Ti2AlMo3 (Cmmm)

This crystal was built from Ti2TaMo3 (Cmmm; itself made from TiMo by substitution) by replacing Ta by Al.

Method
We optimised the atoms and lattice with plane-wave PBEsol in GPAW, keeping the symmetry. For comparison we relaxed it with the machine-learned potential PET-OMAD-S and RPBE (VASP).

Computing times, on virtual CPUs of a shared server
Method | k-points | One run
PBEsol (GPAW) | 13×13×3 | 3.4 min on 2 CPUs
RPBE (VASP) | 13×13×3 | not given
PET-OMAD-S | n/a | 1.2 s on 1 CPU
One run is the wall time to compute the 6-atom cell from scratch, at fixed geometry with those k-points, plus any analysis of its bands, orbitals and charges, which differs between methods.

The density of states is a broadened average over interpolated bands, and can be 20% or more from the value at the Fermi level itself.

Structure
The crystal is orthorhombic (Cmmm). Its primitive cell in extended XYZ format, in Å:
6
Lattice="-2.7375 -0.0399 0 0.9284 -2.5756 0 0 0 12.969" pbc="T T T"
Ti -0.905 -1.308 10.806
Ti -0.905 -1.308 2.163
Mo 0 0 4.354
Mo 0 0 8.615
Mo 0 0 0
Al -0.905 -1.308 6.485

Stability
At 0 K, PET-OMAD-S finds no imaginary vibration at the zone centre.

Properties
Property | PBEsol | PET-OMAD-S | RPBE
Formation energy (eV/atom) | −0.101 | −0.112 | −0.089
Volume per atom (Å³) | 15.32 | 15.26 | 16.08
Bulk modulus (GPa) | n/a | 176 | n/a
Density of states at E_F (states/eV per atom) | 1.05 | n/a | 1.11

It has no band gap in PBEsol, and the states at the Fermi level are mainly Mo d and Ti d.